Computed properties of SrCa3Mg4 (P4/mmm)

The starting structure is a calculated one from the Alexandria database (agm005967935).

The geometry is from PBEsol (our DFT code, 420 eV cutoff) under symmetry constraints. Values from the hybrid HSE06 (our DFT code), the machine-learned potential PET-OMat-S and r2SCAN (our DFT code) follow a separate relaxation.

Computing times, on virtual CPUs of a shared AMD EPYC server
Method | k-points | One run
PBEsol (our DFT code) | 7×7×5 | 35 s on 1 CPU
r2SCAN (our DFT code) | 7×7×5 | 33 s on 1 CPU
mBEEF (VASP) | 7×7×5 | not given
HISS (our DFT code) | 6×6×4 | 62 s on 6 CPUs
HSE06 (our DFT code) | 6×6×4 | 71 s on 6 CPUs
PET-OMat-S | n/a | under 1 s on 1 CPU
One run is the wall time to compute the 8-atom cell from scratch, at fixed geometry with those k-points, plus any analysis of its bands, orbitals and charges, which differs between methods.

HSE06 tends to make a metal's bands too wide and its moments too large, so a GGA is often nearer to measurement. The density of states is a broadened average over interpolated bands, and can be 20% or more from the value at the Fermi level itself. A review of the runs doubts the shear modulus from HSE06 (our DFT code), as the k-mesh, or the interpolation on it, may be too coarse.

{"space_group": "P4/mmm (No. 123)", "abc_angstrom": [5.621, 5.621, 7.972], "angles": [90, 90, 90], "sites": [["Mg", "4i", 0, 0.5, 0.2607], ["Ca", "1b", 0, 0, 0.5], ["Ca", "1c", 0.5, 0.5, 0], ["Ca", "1d", 0.5, 0.5, 0.5], ["Sr", "1a", 0, 0, 0]]}

At 0 K, PBEsol finds no imaginary vibration at the zone centre.

Property | PBEsol | HSE06 | PET-OMat-S | r2SCAN
Formation energy (eV/atom) | −0.078 | −0.057 | −0.060 | −0.067
Volume per atom (Å³) | 31.49 | 33.14 | 32.52 | 32.75
Bulk modulus (GPa) | 25 | 23 | 22 | 25
Density of states at E_F (states/eV per atom) | 0.88 | 0.79 | n/a | 0.80
Shear modulus (GPa) | 15 | 13 | 13 | 17
Debye temperature from elasticity (K) | 282 | 267 | 263 | 301
Highest phonon at Γ (cm⁻¹) | 198 | 194 | 191 | 201

It has no band gap in PBEsol. It has none in HISS or HSE06 either.